Relaxed structures: HgO

The amount of Ta in HgO was varied, by putting it in place of one Hg atom in cells of 24 and 12 atoms. In each cell the atoms and the lattice relaxed.

HgO (P3221), relaxed in LDA (SIESTA):
{"group": "P3_221", "cell": {"a": 3.394, "c": 8.347}, "sites": [["Hg", "3b", 0, 0.6876, "5/6"], ["O", "3a", 0, 0.5547, "1/3"]]}

Ta substituting for Hg in HgO (P3221), 8.33% Ta, relaxed in r2SCAN+rVV10 (our DFT code):
24
Lattice="3.9724 -5.9565 0.1694 3.449 5.6094 -0.3242 -0.1686 -0.2907 9.5067" pbc="T T T"
O 4.298 2.147 0.025
Hg 6.651 -0.634 0.329
O 2.158 -0.192 1.501
Hg 4.473 -2.989 1.997
O 5.601 -0.607 2.044
Hg 4.578 3.181 1.986
Hg 3.283 0.349 3.148
Hg 7.091 -0.294 3.381
O 3.125 -2.315 3.482
O 1.149 0.531 4.836
O 4.371 0.892 4.778
Hg 3.086 -3.339 5.264
O 6.656 -1.566 5.512
Hg 2.452 2.593 6.183
Hg 4.358 -0.472 6.31
O 1.902 -1.762 6.588
Ta 0.76 -0.342 6.622
O 3.409 -4.462 6.982
O 2.198 0.959 7.344
O 4.537 -1.546 8.058
Hg 5.536 1.702 8.107
O 0.189 -0.677 8.39
Hg 1.749 1.835 9.348
Hg 3.193 -0.971 9.443

Ta substituting for Hg in HgO (P3221), 8.33% Ta, relaxed in rVV10 (our DFT code):
24
Lattice="4.0301 -6.0756 0.2092 3.5501 5.7576 -0.3236 -0.1181 -0.3183 9.7375" pbc="T T T"
Hg 3.41 -0.655 0.026
O 4.34 2.289 0.03
Hg 6.823 -0.638 0.343
O 2.19 -0.2 1.638
Hg 4.601 -3.075 2.083
O 5.768 -0.668 2.102
Hg 4.781 3.171 2.064
Hg 3.367 0.322 3.312
Hg 7.258 -0.304 3.486
O 3.212 -2.389 3.606
O 1.161 0.552 4.938
O 4.49 0.899 4.962
Hg 3.151 -3.43 5.428
O 6.841 -1.547 5.699
Hg 2.578 2.666 6.267
Hg 4.487 -0.483 6.548
O 1.992 -1.747 6.705
Ta 0.817 -0.332 6.764
O 3.487 -4.55 7.198
O 2.282 1.005 7.446
Hg 5.686 1.79 8.341
O 4.668 -1.553 8.356
O 0.281 -0.675 8.567
Hg 1.813 1.879 9.495

Ta substituting for Hg in HgO (P3221), 16.7% Ta, relaxed in r2SCAN+rVV10 (our DFT code):
12
Lattice="1.7088 -2.9663 -0.1697 1.7088 2.9663 0.1697 0 0.9369 18.0931" pbc="T T T"
Hg 1.414 1.918 0.135
O 2.031 -0.525 1.601
Hg 1.796 -2.449 2.909
O 1.843 -0.64 5.338
Ta 0.152 0.312 6.031
O 1.843 1.265 6.724
Hg 1.796 3.074 9.153
O 2.031 1.149 10.461
Hg 1.414 -1.293 11.927
O 0.914 2.241 13.646
Hg 0.943 0.781 15.078
O 0.914 -0.68 16.509

Ta substituting for Hg in HgO (P3221), 16.7% Ta, relaxed in rVV10 (our DFT code):
12
Lattice="1.743 -3.0269 -0.179 1.743 3.0269 0.179 0 0.9934 18.431" pbc="T T T"
Hg 1.489 1.925 0.13
O 2.087 -0.562 1.599
Hg 1.764 -2.484 2.956
O 1.8 -0.641 5.453
Ta 0.103 0.331 6.144
O 1.8 1.303 6.835
Hg 1.764 3.146 9.331
O 2.087 1.224 10.688
Hg 1.489 -1.263 12.158
O 1.003 2.33 13.907
Hg 1.043 0.828 15.359
O 1.003 -0.675 16.811

Ta substituting for Hg in HgO (P3221), 16.7% Ta, relaxed in LDA (SIESTA):
12
Lattice="1.6675 -2.9026 -0.162 1.6675 2.9026 0.162 0 0.9264 17.1056" pbc="T T T"
O 1.664 -0.434 1.366
Hg 1.561 -2.385 2.676
O 1.605 -0.622 4.976
Ta 3.281 0.309 5.702
O 1.605 1.24 6.428
Hg 1.561 3.003 8.728
O 1.664 1.051 10.037
Hg 1.479 -1.088 11.331
O 1.339 2.485 12.925
Hg 1.434 0.772 14.255
O 1.339 -0.941 15.585
Hg 1.479 2.632 17.179
